Relaxed structures: Fe2Pt3Ni2

In Fe2Pt3Ni2, every Fe atom was replaced by Mn or Co. Each began in the structure of Fe2Pt3Ni2, and the atoms and the lattice relaxed within its symmetry.

Fe2Pt3Ni2 (Cm), spin-polarized, relaxed in r2SCAN (VASP):
{"group": "Cm", "cell": {"a": 8.739, "b": 2.711, "c": 7.877, "beta": 94.08}, "sites": [["Fe", "2a", 0.0678, 0.5, 0.3093], ["Fe", "2a", 0.4985, 0.5, 0.9992], ["Ni", "2a", 0.1496, 0, 0.5604], ["Ni", "2a", 0.3548, 0.5, 0.4229], ["Pt", "2a", 0.2138, 0.5, 0.8577], ["Pt", "2a", 0.2838, 0, 0.1587], ["Pt", "2a", 0.4318, 0, 0.6918]]}

Mn2Pt3Ni2 (Cm), spin-polarized, relaxed in PBEsol (VASP):
{"group": "Cm", "cell": {"a": 8.703, "b": 2.73, "c": 7.815, "beta": 93.44}, "sites": [["Mn", "2a", 0.0693, 0.5, 0.3103], ["Mn", "2a", 0.4971, 0.5, 0.996], ["Ni", "2a", 0.15, 0, 0.5649], ["Ni", "2a", 0.3539, 0.5, 0.4244], ["Pt", "2a", 0.2127, 0.5, 0.8566], ["Pt", "2a", 0.2845, 0, 0.1567], ["Pt", "2a", 0.4325, 0, 0.6912]]}

Co2Pt3Ni2 (Cm), spin-polarized, relaxed in PBEsol (VASP):
{"group": "Cm", "cell": {"a": 8.651, "b": 2.655, "c": 7.72, "beta": 94.66}, "sites": [["Co", "2a", 0.0008, 0, 0.0097], ["Co", "2a", 0.0663, 0.5, 0.2915], ["Ni", "2a", 0.1458, 0, 0.5553], ["Ni", "2a", 0.3588, 0.5, 0.4269], ["Pt", "2a", 0.2114, 0.5, 0.8581], ["Pt", "2a", 0.2854, 0, 0.1588], ["Pt", "2a", 0.4314, 0, 0.6997]]}
